Monoclinic HfTaSe2Te2 from first principles

The starting structure is that of HfSe2 (P-3m1), with 1/2 of the Hf replaced by Ta and 1/2 of the Se replaced by Te in one ordered arrangement.

Method
The DFT code relaxed the cell in PBE+D3(BJ), with the DFT code's soft PAW datasets, plane waves to 420 eV, Gaussian smearing of 0.1 eV. A copy was also relaxed with r2SCAN+D3(BJ).

Computing times, on virtual CPUs of a shared Intel Xeon (Granite Rapids) server
Method | k-points | One run
PBE+D3(BJ) | 9×9×5 | 3.5 min on 8 CPUs
r2SCAN+D3(BJ) | 9×9×5 | 2.1 min on 8 CPUs
One run is the wall time to compute the 12-atom cell from scratch, at fixed geometry with those k-points, plus any analysis of its bands, orbitals and charges, which differs between methods.

The density of states is a broadened average over interpolated bands, and can be 20% or more from the value at the Fermi level itself. A review of the runs doubts the density of states, as the average over energy may be far from the value at the Fermi level itself, and can even change the other way.

Structure
data_HfTaSe2Te2
_symmetry_space_group_name_H-M 'Cm'
_symmetry_Int_Tables_number 8
_cell_length_a 26.282
_cell_length_b 3.618
_cell_length_c 6.422
_cell_angle_alpha 90
_cell_angle_beta 104.03
_cell_angle_gamma 90
loop_
_atom_site_label
_atom_site_fract_x
_atom_site_fract_y
_atom_site_fract_z
Se1 0.9353 0 0.6073
Se2 0.8143 0 0.1518
Se3 0.1815 0 0.8357
Se4 0.6934 0 0.3605
Te1 0.3144 0 0.6391
Te2 0.4244 0 0.098
Te3 0.5736 0 0.9097
Te4 0.0728 0 0.4039
Hf1 0.9978 0 0.9962
Hf2 0.4979 0 0.5052
Ta1 0.2472 0 0.2058
Ta2 0.7472 0 0.7869

Properties
Method | Formation energy (eV/atom) | Volume per atom (Å³) | Density of states within 0.4 eV of E_F (states/eV per atom)
PBE+D3(BJ) | −0.760 | 24.68 | 0.48
r2SCAN+D3(BJ) | −0.893 | 26.15 | 0.43

It has no band gap in PBE+D3(BJ).